Relaxed structures: ZnAl2B6

The Zn and Al atoms of ZnAl2B6 were arranged in different patterns on the sites that they share. All patterns used one cell of 18 atoms with 6 of these sites, and the atoms and the lattice relaxed.

ZnAl2B6 (P6/mmm), P6/mmm order with 50% unlike pairs, relaxed in r2SCAN (our DFT code):
{"group": "P6/mmm", "cell": {"a": 5.22, "c": 3.288}, "sites": [["Al", "2c", "1/3", "2/3", 0], ["B", "6k", 0, 0.3357, 0.5], ["Zn", "1a", 0, 0, 0]]}

ZnAl2B6 (P6/mmm), P6/mmm order with 50% unlike pairs, relaxed in PBEsol (GPAW):
{"group": "P6/mmm", "cell": {"a": 5.223, "c": 3.278}, "sites": [["Al", "2c", "1/3", "2/3", 0], ["B", "6k", 0, 0.3353, 0.5], ["Zn", "1a", 0, 0, 0]]}

ZnAl2B6 (P6/mmm), P6/mmm order with 50% unlike pairs, relaxed in TM (VASP):
{"group": "P6/mmm", "cell": {"a": 5.203, "c": 3.254}, "sites": [["Al", "2c", "1/3", "2/3", 0], ["B", "6k", 0, 0.3355, 0.5], ["Zn", "1a", 0, 0, 0]]}

ZnAl2B6 (P63/mmc), relaxed in PBEsol (GPAW):
{"group": "P6_3/mmc", "cell": {"a": 5.226, "c": 6.56}, "sites": [["Al", "2b", 0, 0, 0.25], ["Al", "2c", "1/3", "2/3", 0.25], ["B", "12i", 0, 0.3323, 0], ["Zn", "2d", "1/3", "2/3", 0.75]]}

ZnAl2B6 (P63/mmc), relaxed in TM (VASP):
{"group": "P6_3/mmc", "cell": {"a": 5.204, "c": 6.509}, "sites": [["Al", "2b", 0, 0, 0.25], ["Al", "2c", "1/3", "2/3", 0.25], ["B", "12i", 0, 0.3322, 0], ["Zn", "2d", "1/3", "2/3", 0.75]]}

ZnAl2B6 (P6/mmm), P6/mmm order with 42% unlike pairs, unstable to distortion according to a learned potential, relaxed in r2SCAN (our DFT code):
{"group": "P6/mmm", "cell": {"a": 5.216, "c": 6.593}, "sites": [["Al", "1a", 0, 0, 0], ["Al", "1b", 0, 0, 0.5], ["Al", "2d", "1/3", "2/3", 0.5], ["B", "12n", 0, 0.3321, 0.2585], ["Zn", "2c", "1/3", "2/3", 0]]}

ZnAl2B6 (P6/mmm), P6/mmm order with 42% unlike pairs, unstable to distortion according to a learned potential, relaxed in PBEsol (GPAW):
{"group": "P6/mmm", "cell": {"a": 5.221, "c": 6.57}, "sites": [["Al", "1a", 0, 0, 0], ["Al", "1b", 0, 0, 0.5], ["Al", "2d", "1/3", "2/3", 0.5], ["B", "12n", 0, 0.3322, 0.2573], ["Zn", "2c", "1/3", "2/3", 0]]}

ZnAl2B6 (P6/mmm), P6/mmm order with 42% unlike pairs, unstable to distortion according to a learned potential, relaxed in TM (VASP):
{"group": "P6/mmm", "cell": {"a": 5.198, "c": 6.52}, "sites": [["Al", "1a", 0, 0, 0], ["Al", "1b", 0, 0, 0.5], ["Al", "2d", "1/3", "2/3", 0.5], ["B", "12n", 0, 0.3322, 0.2578], ["Zn", "2c", "1/3", "2/3", 0]]}
